Trigonal SrCuF6 from first principles

SrCuF6 was built from CaCuF6 (C2/m) by replacing Ca by Sr.

How was it computed?
The geometry is from PBEsol (GPAW, 600 eV cutoff) under symmetry constraints. Values from the machine-learned potential SevenNet-0 follow a separate relaxation.

Computing times, on virtual CPUs of a shared Intel Xeon server
Method | k-points | One run
PBEsol (GPAW) | 8×8×8 | 89 s on 6 CPUs
r2SCAN (VASP) | 8×8×8 | not given
MS-PBEl (VASP) | 8×8×8 | not given
HSE06 (VASP) | 5×5×4 | not given
SevenNet-0 | n/a | under 1 s on 1 CPU
PBEsol+DMFT (w2dynamics) | 8×8×8 | not given
One run is the wall time to compute the 8-atom cell from scratch, at fixed geometry with those k-points, plus any analysis of its bands, orbitals and charges, which differs between methods. DMFT's k-points and times are for primitive cells, which can have fewer atoms, and one run covers its bands and all the iterations of its loop.

PBEsol often misses the gap of magnetic compounds like this one. The density of states is a broadened average over interpolated bands, and can be 20% or more from the value at the Fermi level itself. Bulk SrCuF6 was computed with parallel spins. At its relaxed geometry under PBEsol, one antiparallel start ends within 15 meV per magnetic atom, so the true order is left open. A review of the runs doubts the spin moment per atom and density of states from WC (SIESTA), as the run may have ended in a false, metastable or unconverged electronic or spin state.

Where are the atoms?
data_SrCuF6
_symmetry_space_group_name_H-M 'R-3m'
_symmetry_Int_Tables_number 166
_cell_length_a 7.196
_cell_length_b 7.196
_cell_length_c 6.594
_cell_angle_alpha 90
_cell_angle_beta 90
_cell_angle_gamma 120
loop_
_atom_site_label
_atom_site_fract_x
_atom_site_fract_y
_atom_site_fract_z
F1 0.4333 0.2166 0.0058
Sr1 0 0 0
Cu1 0 0 0.5

What is known of its stability?
At 0 K, SevenNet-0 finds no imaginary vibration in a supercell of 64 atoms.

What does the calculation predict?
Property | Method and value
Formation energy (eV/atom) | PBEsol gives −2.139, SevenNet-0 gives −2.157
Spin moment per atom (μB) | PBEsol gives 0.13
Volume per atom (Å³) | PBEsol gives 12.32, SevenNet-0 gives 12.62
Bulk modulus (GPa) | SevenNet-0 gives 52
Density of states at E_F (states/eV per atom) | PBEsol gives 0.33

It has no band gap in PBEsol, and the states at the Fermi level are mainly F p and Cu d. Local-orbital WC in the program SIESTA disagrees on the density of states at E_F, giving 0.59 states/eV per atom. Dynamical mean-field theory (PBEsol+DMFT in w2dynamics; U = 9.4 eV and J = 0.98 eV on Cu d; a static U of 12 eV on F p) describes the paramagnet at 600 K. Such results depend on U and J, and some true Mott insulators stay metals. The paramagnet is a metal whose quasiparticles are damped, so its mass enhancement is rough. It has a mass enhancement of 2.3 and unscreened d moments of up to 0.9 μB.